Crystal record: W2Zr2Se3Te5 (P3m1)

W2Zr2Se3Te5 was built from W2Mo2Se3Te5 (P3m1; itself made from MoTe2 by substitution) by replacing Mo by Zr.

How was it computed?
rev-vdW-DF2: plane-wave DFT (VASP), gave the structure

Computing times, on virtual CPUs of a shared Intel Xeon server
Method | k-points | One run
rev-vdW-DF2 (VASP) | 10×10×1 | 3.5 min on 16 CPUs
HSEsol (VASP) | 6×6×1 | 8.2 min on 16 CPUs
One run is the wall time to compute the 12-atom cell from scratch, at fixed geometry with those k-points, plus any analysis of its bands, orbitals and charges, which differs between methods.

The density of states is a broadened average over interpolated bands, and can be 20% or more from the value at the Fermi level itself.

Where are the atoms?
data_W2Zr2Se3Te5
_symmetry_space_group_name_H-M 'P3m1'
_symmetry_Int_Tables_number 156
_cell_length_a 3.609
_cell_length_b 3.609
_cell_length_c 27.479
_cell_angle_alpha 90
_cell_angle_beta 90
_cell_angle_gamma 120
loop_
_atom_site_label
_atom_site_fract_x
_atom_site_fract_y
_atom_site_fract_z
Se1 0.6667 0.3333 0.6885
Se2 0.3333 0.6667 0.9412
Se3 0.3333 0.6667 0.4357
Zr1 0.6667 0.3333 0.8811
Zr2 0.3333 0.6667 0.6287
Te1 0.3333 0.6667 0.8067
Te2 0.6667 0.3333 0.5541
Te3 0.6667 0.3333 0.1893
Te4 0.3333 0.6667 0.313
Te5 0.6667 0.3333 0.0587
W1 0.6667 0.3333 0.3789
W2 0.3333 0.6667 0.124

What does the calculation predict?
Property | rev-vdW-DF2
Formation energy (eV/atom) | −0.541
Volume per atom (Å³) | 25.82
Density of states within 0.4 eV of E_F (states/eV per atom) | 0.43

It has no band gap in rev-vdW-DF2, and the states at the Fermi level are mainly Zr d and Te p.